Relaxed structures: MgAl2SnO6

In MgAl2SnO6, every Sn atom was replaced by Ge or Hf. Each began in the structure of MgAl2SnO6, and the atoms and the lattice relaxed within its symmetry.

MgAl2GeO6 (R3), held on the lattice of MgAl2SnO6, relaxed in r2SCAN:
{"group": "R3", "cell": {"a": 5.011, "c": 13.394}, "sites": [["Al", "3a", 0, 0, 0.2868], ["Al", "3a", 0, 0, 0.7886], ["Ge", "3a", 0, 0, 0.489], ["Mg", "3a", 0, 0, 0.0011], ["O", "9b", 0.0024, 0.3185, 0.8853], ["O", "9b", 0.0275, 0.6358, 0.058]]}
